Relaxed structures: Hf6Al2N

One point defect at a time was put into Hf6Al2N: N vacancy; C interstitial; H interstitial. The perfect cell has 36 atoms. Its lattice was held, and the atoms relaxed.

A neutral N vacancy in Hf6Al2N (Fm-3m), 36-atom cell, relaxed in r2SCAN:
{"group": "Pm-3m", "cell": {"a": 8.74}, "sites": [["Al", "8g", 0.2505, 0.2505, 0.2505], ["Hf", "6e", 0, 0, 0.2511], ["Hf", "6f", 0.254, 0.5, 0.5], ["Hf", "12h", 0, 0.244, 0.5], ["N", "3c", 0, 0.5, 0.5]]}

A neutral N vacancy in Hf6Al2N (Fm-3m), 36-atom cell, relaxed in PBEsol:
{"group": "Pm-3m", "cell": {"a": 8.682}, "sites": [["Al", "8g", 0.2506, 0.2506, 0.2506], ["Hf", "6e", 0, 0, 0.2506], ["Hf", "6f", 0.2537, 0.5, 0.5], ["Hf", "12h", 0, 0.2439, 0.5], ["N", "3c", 0, 0.5, 0.5]]}

A neutral C interstitial in Hf6Al2N (Fm-3m), 36-atom cell, relaxed in r2SCAN:
{"group": "Cmmm", "cell": {"a": 12.36, "b": 12.36, "c": 8.74}, "sites": [["Al", "4k", 0, 0, 0.2482], ["Al", "4l", 0, 0.5, 0.2491], ["Al", "8m", 0.25, 0.25, 0.2497], ["C", "2d", 0, 0, 0.5], ["Hf", "8n", 0, 0.2554, 0.2522], ["Hf", "8o", 0.2459, 0.5, 0.2426], ["Hf", "8p", 0.1273, 0.1214, 0], ["Hf", "8p", 0.1285, 0.3765, 0], ["Hf", "8q", 0.1205, 0.3734, 0.5], ["Hf", "8q", 0.1261, 0.1263, 0.5], ["N", "4h", 0.2494, 0.5, 0.5], ["N", "4i", 0, 0.2481, 0]]}

A neutral C interstitial in Hf6Al2N (Fm-3m), 36-atom cell, relaxed in PBEsol:
{"group": "Cmmm", "cell": {"a": 12.279, "b": 12.279, "c": 8.682}, "sites": [["Al", "4k", 0, 0, 0.2483], ["Al", "4l", 0, 0.5, 0.249], ["Al", "8m", 0.25, 0.25, 0.2498], ["C", "2d", 0, 0, 0.5], ["Hf", "8n", 0, 0.2547, 0.2522], ["Hf", "8o", 0.2464, 0.5, 0.243], ["Hf", "8p", 0.1272, 0.1217, 0], ["Hf", "8p", 0.1284, 0.3765, 0], ["Hf", "8q", 0.1205, 0.3735, 0.5], ["Hf", "8q", 0.1263, 0.1264, 0.5], ["N", "4h", 0.249, 0.5, 0.5], ["N", "4i", 0, 0.2486, 0]]}

A neutral H interstitial in Hf6Al2N (Fm-3m), 36-atom cell, relaxed in r2SCAN:
{"group": "R3m", "cell": {"a": 12.36, "c": 15.138}, "sites": [["Al", "3a", 0, 0, 0.2421], ["Al", "3a", 0, 0, 0.7501], ["Al", "9b", 0.1668, 0.3337, 0.5831], ["Al", "9b", 0.167, 0.3341, 0.0829], ["H", "3a", 0, 0, 0.3735], ["Hf", "9b", 0.0834, 0.1667, 0.4194], ["Hf", "9b", 0.0853, 0.1707, 0.9146], ["Hf", "9b", 0.1636, 0.0818, 0.5822], ["Hf", "9b", 0.1704, 0.0852, 0.0838], ["Hf", "18c", 0.0043, 0.252, 0.7515], ["Hf", "18c", 0.0855, 0.4158, 0.9143], ["N", "3a", 0, 0, 0.9989], ["N", "9b", 0.1668, 0.3337, 0.334]]}

A neutral H interstitial in Hf6Al2N (Fm-3m), 36-atom cell, relaxed in PBEsol:
{"group": "R3m", "cell": {"a": 12.279, "c": 15.038}, "sites": [["Al", "3a", 0, 0, 0.2416], ["Al", "3a", 0, 0, 0.7503], ["Al", "9b", 0.1669, 0.3337, 0.5832], ["Al", "9b", 0.1671, 0.3342, 0.0828], ["H", "3a", 0, 0, 0.371], ["Hf", "9b", 0.0835, 0.1669, 0.4197], ["Hf", "9b", 0.0853, 0.1706, 0.9148], ["Hf", "9b", 0.1637, 0.0818, 0.5824], ["Hf", "9b", 0.1703, 0.0852, 0.0838], ["Hf", "18c", 0.0041, 0.2518, 0.7515], ["Hf", "18c", 0.0854, 0.4158, 0.9144], ["N", "3a", 0, 0, 0.9989], ["N", "9b", 0.1668, 0.3336, 0.334]]}
